Computed properties of Li5IrO4 (C2/m)

The starting structure is a calculated one, made by putting other elements into a structure from the Materials Project or the Crystallography Open Database and relaxing it with the learned potential PET-OMat.

r2SCAN: meta-GGA DFT (VASP), gave the structure
HSE06: hybrid DFT (VASP), at the r2SCAN geometry
PBEsol: plane-wave DFT (VASP), relaxed for itself

Computing times, on virtual CPUs of a shared Intel Xeon server
Method | k-points | One run
r2SCAN (VASP) | 8×8×7 | 3.9 min on 8 CPUs
PBEsol (VASP) | 8×8×7 | 5.5 min on 2 CPUs
TPSS (VASP) | 8×8×7 | 16 min on 2 CPUs
TM (VASP) | 8×8×7 | 59 min on 4 CPUs
HSE06 (VASP) | 4×4×4 | 21 min on 16 CPUs
HSE12s (VASP) | 4×4×4 | 19 min on 16 CPUs
One run is the wall time to compute the 10-atom cell from scratch, at fixed geometry with those k-points, plus any analysis of its bands, orbitals and charges, which differs between methods.

Spin-orbit coupling is left out of the properties listed below, though the crystal holds Ir. The density of states is a broadened average over interpolated bands, and can be 20% or more from the value at the Fermi level itself. Bulk Li5IrO4 was computed with parallel spins. At its relaxed geometry under PBEsol, one antiparallel start ends about 20 meV per magnetic atom higher, and no other order was tried.

Band gap (eV): r2SCAN gives 0.19, HSE06 gives 1.49, PBEsol gives 0.00
Formation energy (eV/atom): r2SCAN gives −1.768, PBEsol gives −1.609
Spin moment per atom (μB): r2SCAN gives 0.20, HSE06 gives 0.20, PBEsol gives 0.20
Volume per atom (Å³): r2SCAN gives 9.95, PBEsol gives 9.97
Density of states at E_F (states/eV per atom): PBEsol gives 0.44

The r2SCAN gap is so narrow that the bands may be crossed or inverted. The hybrid HSE12s in the program VASP disagrees on the band gap, giving 1.88 eV.

At 0 K, the machine-learned potential MACE-MPA-0 finds no imaginary vibration in a supercell of 80 atoms.

The crystal is monoclinic (C2/m). Its primitive cell in extended XYZ format, in Å:
10
Lattice="2.3524 -4.6218 0.0178 2.3524 4.6218 0.0178 -1.1524 0 4.5662" pbc="T T T"
Li 0 0 0
Li 2.352 -1.99 0.018
Li 2.352 1.99 0.018
Li 1.776 -2.739 2.301
Li 1.776 2.739 2.301
O 2.635 -1.358 3.445
O 0.918 1.358 1.156
O 0.918 -1.358 1.156
O 2.635 1.358 3.445
Ir 1.776 0 2.301